Relaxed structures: GaS

One point defect at a time was put into GaS: S vacancy (site 3 of 3); Ga vacancy (site 1 of 3). The perfect cell has 36 atoms. Its lattice was held, and the atoms relaxed.

GaS (C2/m), relaxed in r2SCAN+D4:
{"group": "C2/m", "cell": {"a": 16.038, "b": 3.581, "c": 9.41, "beta": 104.21}, "sites": [["Ga", "4i", 0.0685, 0, 0.0906], ["Ga", "4i", 0.1371, 0.5, 0.4284], ["Ga", "4i", 0.2494, 0.5, 0.2996], ["S", "4i", 0.0478, 0, 0.3318], ["S", "4i", 0.1558, 0.5, 0.6809], ["S", "4i", 0.1578, 0.5, 0.0646]]}

A neutral S vacancy (site 3 of 3) in GaS (C2/m), 36-atom cell, relaxed in r2SCAN+D3(BJ):
35
Lattice="-2.6898 0 9.002 -7.9936 -5.3683 -0.3568 7.9936 -5.3683 0.3568" pbc="T T T"
Ga -7.224 -5.425 0.513
S 2.252 -8.968 0.673
S 2.252 -5.347 0.673
S 2.338 -1.789 0.711
Ga 0.781 -7.158 0.894
Ga 0.77 -3.522 0.869
Ga -4.818 -7.158 2.528
Ga -4.831 -3.588 2.477
S -3.349 -1.789 2.604
S -8.131 -5.362 2.712
S -3.354 -8.95 2.751
S -3.354 -5.365 2.751
Ga 3.163 -5.359 2.834
S -0.159 -7.158 3.067
S -0.138 -3.586 3.069
Ga 1.052 -8.924 3.983
Ga 1.052 -5.392 3.983
Ga 1.042 -1.789 3.989
Ga -3.595 -1.789 4.942
Ga -3.72 -8.958 5.05
Ga -3.72 -5.358 5.05
S -2.575 -7.158 6.003
S -2.501 -3.577 5.956
Ga -5.854 -5.346 6.154
S 0.735 -8.889 6.286
S 0.735 -5.426 6.286
S 5.492 -5.37 6.313
S 0.69 -1.789 6.283
Ga 2.316 -7.158 6.548
Ga 2.139 -3.601 6.511
Ga -3.602 -3.282 8.051
Ga -3.581 -7.158 8.152
S -5.01 -5.242 8.308
Ga 4.391 -5.665 8.408
S 2.984 -3.706 8.665

A neutral S vacancy (site 3 of 3) in GaS (C2/m), 36-atom cell, relaxed in rVV10:
35
Lattice="-2.5473 0 9.0841 -7.9664 -5.4801 -0.4785 7.9664 -5.4801 0.4785" pbc="T T T"
Ga -7.167 -5.53 0.409
S 2.31 -9.148 0.681
S 2.31 -5.466 0.681
S 2.389 -1.827 0.717
Ga 0.801 -7.307 0.905
Ga 0.8 -3.604 0.887
Ga -4.746 -3.661 2.415
Ga -4.732 -7.307 2.462
S -8.104 -5.473 2.648
S -3.237 -1.827 2.554
S -3.244 -9.136 2.705
S -3.244 -5.478 2.705
Ga 3.221 -5.472 2.894
S -0.159 -7.307 3.125
S -0.137 -3.66 3.126
Ga 1.071 -9.109 4.062
Ga 1.071 -5.504 4.062
Ga 1.063 -1.827 4.065
Ga -3.471 -1.827 4.95
Ga -3.603 -9.141 5.055
Ga -3.603 -5.473 5.055
S -2.429 -7.307 6.023
S -2.364 -3.655 5.981
Ga -5.776 -5.458 6.181
S 0.755 -9.083 6.407
S 0.755 -5.53 6.407
S 0.718 -1.827 6.406
S 5.603 -5.478 6.459
Ga 2.367 -7.307 6.724
Ga 2.191 -3.676 6.659
Ga -3.482 -3.372 8.129
Ga -3.458 -7.307 8.218
S -4.928 -5.366 8.384
Ga 4.485 -5.762 8.607
S 3.039 -3.768 8.862

A neutral S vacancy (site 3 of 3) in GaS (C2/m), 36-atom cell, relaxed in r2SCAN+D4:
35
Lattice="-2.7048 0 9.0128 -8.0113 -5.3709 -0.3492 8.0113 -5.3709 0.3492" pbc="T T T"
Ga -7.24 -5.427 0.521
S 2.252 -8.972 0.674
S 2.252 -5.35 0.674
S 2.338 -1.79 0.712
Ga 0.781 -7.161 0.894
Ga 0.771 -3.524 0.87
Ga -4.835 -7.161 2.537
Ga -4.848 -3.59 2.486
S -3.367 -1.79 2.615
S -8.149 -5.364 2.721
S -3.371 -8.954 2.759
S -3.371 -5.368 2.759
Ga 3.163 -5.362 2.835
S -0.159 -7.161 3.067
S -0.138 -3.587 3.07
Ga 1.052 -8.928 3.984
Ga 1.052 -5.394 3.984
Ga 1.042 -1.79 3.99
Ga -3.61 -1.79 4.953
Ga -3.735 -8.962 5.06
Ga -3.735 -5.36 5.06
S -2.59 -7.161 6.012
S -2.516 -3.579 5.965
Ga -5.87 -5.349 6.164
S 0.737 -8.894 6.288
S 0.737 -5.429 6.288
S 5.495 -5.373 6.314
S 0.693 -1.79 6.285
Ga 2.317 -7.161 6.55
Ga 2.141 -3.603 6.513
Ga -3.616 -3.285 8.061
Ga -3.596 -7.161 8.162
S -5.024 -5.245 8.318
Ga 4.395 -5.667 8.41
S 2.987 -3.707 8.667

A neutral Ga vacancy (site 1 of 3) in GaS (C2/m), 36-atom cell, relaxed in r2SCAN+D3(BJ):
35
Lattice="-2.6898 0 9.002 -7.9936 -5.3683 -0.3568 7.9936 -5.3683 0.3568" pbc="T T T"
Ga -7.006 -5.327 0.498
S 2.388 -8.961 0.604
S 2.388 -5.355 0.604
S 2.429 -1.789 0.725
Ga 0.988 -3.62 0.855
Ga -4.895 -3.559 2.355
Ga -4.799 -7.158 2.542
S -8.111 -5.388 2.641
Ga 3.099 -5.388 2.712
S -3.383 -8.974 2.824
S -3.383 -5.341 2.824
S -3.443 -1.789 2.763
S -0.117 -3.559 2.998
S -0.304 -7.158 3.16
Ga 0.909 -8.885 3.905
Ga 0.909 -5.431 3.905
Ga 1.036 -1.789 3.963
Ga -3.746 -1.789 5.048
Ga -3.712 -9 5.084
Ga -3.712 -5.315 5.084
S -2.522 -3.553 5.976
S -2.51 -7.158 6.064
Ga -5.866 -5.345 6.155
S 0.686 -8.958 6.261
S 0.686 -5.357 6.261
S 5.471 -5.394 6.333
S 0.691 -1.789 6.284
Ga 2.128 -7.158 6.518
Ga 2.128 -3.602 6.512
Ga -3.843 -7.158 7.856
Ga -3.434 -3.511 8.176
S -5.018 -1.789 8.333
S -4.984 -8.983 8.412
S -4.984 -5.332 8.412
Ga 4.56 -5.437 8.532

A neutral Ga vacancy (site 1 of 3) in GaS (C2/m), 36-atom cell, relaxed in rVV10:
35
Lattice="-2.5473 0 9.0841 -7.9664 -5.4801 -0.4785 7.9664 -5.4801 0.4785" pbc="T T T"
Ga -6.95 -5.43 0.387
S 2.438 -9.141 0.615
S 2.438 -5.472 0.615
S 2.476 -1.827 0.737
Ga 1.016 -3.703 0.866
Ga -4.82 -3.627 2.292
Ga -4.722 -7.307 2.483
S -8.095 -5.497 2.57
S -3.337 -1.827 2.72
S -3.283 -9.16 2.783
S -3.283 -5.453 2.783
Ga 3.147 -5.506 2.771
S -0.128 -3.636 3.049
S -0.322 -7.307 3.213
Ga 0.918 -9.066 3.972
Ga 0.918 -5.548 3.972
Ga 1.043 -1.827 4.033
Ga -3.586 -9.189 5.092
Ga -3.586 -5.424 5.092
Ga -3.612 -1.827 5.056
S -2.37 -3.63 5.993
S -2.37 -7.307 6.096
Ga -5.779 -5.461 6.175
S 0.729 -9.141 6.384
S 0.729 -5.472 6.384
S 0.719 -1.827 6.406
S 5.596 -5.503 6.471
Ga 2.198 -7.307 6.67
Ga 2.187 -3.673 6.654
Ga -3.703 -7.307 7.949
Ga -3.302 -3.591 8.247
S -4.912 -1.827 8.408
S -4.887 -9.165 8.487
S -4.887 -5.449 8.487
Ga 4.665 -5.542 8.725

A neutral Ga vacancy (site 1 of 3) in GaS (C2/m), 36-atom cell, relaxed in r2SCAN+D4:
35
Lattice="-2.7048 0 9.0128 -8.0113 -5.3709 -0.3492 8.0113 -5.3709 0.3492" pbc="T T T"
Ga -7.022 -5.329 0.505
S 2.391 -8.967 0.605
S 2.391 -5.355 0.605
S 2.429 -1.79 0.725
Ga 0.989 -3.622 0.854
Ga -4.911 -3.561 2.364
Ga -4.815 -7.161 2.55
S -8.127 -5.39 2.65
Ga 3.1 -5.39 2.713
S -3.4 -8.978 2.833
S -3.4 -5.344 2.833
S -3.461 -1.79 2.773
S -0.116 -3.561 2.999
S -0.304 -7.161 3.164
Ga 0.909 -8.889 3.907
Ga 0.909 -5.433 3.907
Ga 1.037 -1.79 3.964
Ga -3.728 -9.005 5.094
Ga -3.728 -5.317 5.094
Ga -3.762 -1.79 5.059
S -2.538 -3.555 5.986
S -2.527 -7.161 6.073
Ga -5.882 -5.347 6.164
S 0.687 -8.963 6.263
S 0.687 -5.36 6.263
S 5.473 -5.397 6.335
S 0.693 -1.79 6.285
Ga 2.13 -7.161 6.521
Ga 2.129 -3.605 6.513
Ga -3.862 -7.161 7.865
Ga -3.449 -3.513 8.186
S -5.032 -1.79 8.344
S -5 -8.988 8.422
S -5 -5.335 8.422
Ga 4.562 -5.439 8.535
